Relaxed structures: RuIn3

Films of RuIn3 with (001) faces were cut to different thicknesses. Each has the bulk's composition, and bare surfaces. The in-plane lattice was held at the bulk's, and all atoms relaxed.

RuIn3 (P42/mnm), relaxed in PBE (Quantum ESPRESSO):
{"group": "P4_2/mnm", "cell": {"a": 7.078, "c": 7.356}, "sites": [["In", "4c", 0, 0.5, 0], ["In", "8j", 0.156, 0.156, 0.263], ["Ru", "4f", 0.1549, 0.8451, 0.5]]}

The (001) surface of RuIn3 (P42/mnm), 3.7 Å film, relaxed in PBE (Quantum ESPRESSO):
8
Lattice="7.0782 0 0 0 7.0782 0 0 0 16.4908" pbc="T T F"
In 4.749 2.329 6.312
In 2.329 4.749 6.312
In 3.539 0 8.245
Ru 2.704 2.704 8.245
In 0 3.539 8.245
Ru 4.374 4.374 8.245
In 4.749 2.329 10.179
In 2.329 4.749 10.179

The (001) surface of RuIn3 (P42/mnm), 7.4 Å film, relaxed in PBE (Quantum ESPRESSO):
16
Lattice="7.0782 0 0 0 7.0782 0 0 0 20.1742" pbc="T T F"
In 4.684 2.394 6.54
In 2.394 4.684 6.54
In 3.539 0 8.079
In 0 3.539 8.079
Ru 2.521 2.521 8.344
Ru 4.557 4.557 8.344
In 1.128 1.128 10.101
In 4.667 2.411 10.074
In 2.411 4.667 10.074
In 5.95 5.95 10.101
Ru 6.06 1.018 11.83
Ru 1.018 6.06 11.83
In 3.539 0 12.095
In 0 3.539 12.095
In 1.145 1.145 13.635
In 5.933 5.933 13.635

The (001) surface of RuIn3 (P42/mnm), 11.1 Å film, relaxed in PBE (Quantum ESPRESSO):
24
Lattice="7.0782 0 0 0 7.0782 0 0 0 23.8575" pbc="T T F"
In 4.659 2.419 6.56
In 2.419 4.659 6.56
In 3.539 0 8.074
In 0 3.539 8.074
Ru 2.493 2.493 8.356
Ru 4.585 4.585 8.356
In 4.679 2.399 10.012
In 2.399 4.679 10.012
In 1.094 1.094 10.134
In 5.984 5.984 10.134
In 3.539 0 11.929
Ru 6 1.078 11.929
In 0 3.539 11.929
Ru 1.078 6 11.929
In 1.094 1.094 13.723
In 5.984 5.984 13.723
In 4.679 2.399 13.845
In 2.399 4.679 13.845
Ru 2.493 2.493 15.502
Ru 4.585 4.585 15.502
In 3.539 0 15.783
In 0 3.539 15.783
In 4.659 2.419 17.298
In 2.419 4.659 17.298
